Relaxed structures: Ir2PtNi

The crystal structure of Ir2PtNi was changed from I-4m2 to P4/mmm, Pmm2 or Cmcm. The composition was held, and the atoms and the lattice relaxed within each structure's symmetry.

Ir2PtNi (P4/mmm), relaxed in PBEsol:
{"group": "P4/mmm", "cell": {"a": 2.707, "c": 7.306}, "sites": [["Ir", "2h", 0.5, 0.5, 0.2693], ["Ni", "1b", 0, 0, 0.5], ["Pt", "1a", 0, 0, 0]]}

Ir2PtNi (Pmm2), relaxed in PBEsol:
{"group": "Pmm2", "cell": {"a": 2.704, "b": 3.741, "c": 5.33}, "sites": [["Ir", "1a", 0, 0, 0.4949], ["Ir", "1d", 0.5, 0.5, 0.732], ["Ni", "1d", 0.5, 0.5, 0.2495], ["Pt", "1a", 0, 0, 0.0041]]}

Ir2PtNi (Cmcm), relaxed in PBEsol:
{"group": "Cmcm", "cell": {"a": 7.501, "b": 7.635, "c": 3.771}, "sites": [["Ir", "8g", 0.2449, 0.3773, 0.75], ["Ni", "4c", 0, 0.3798, 0.25], ["Pt", "4c", 0, 0.1314, 0.75]]}
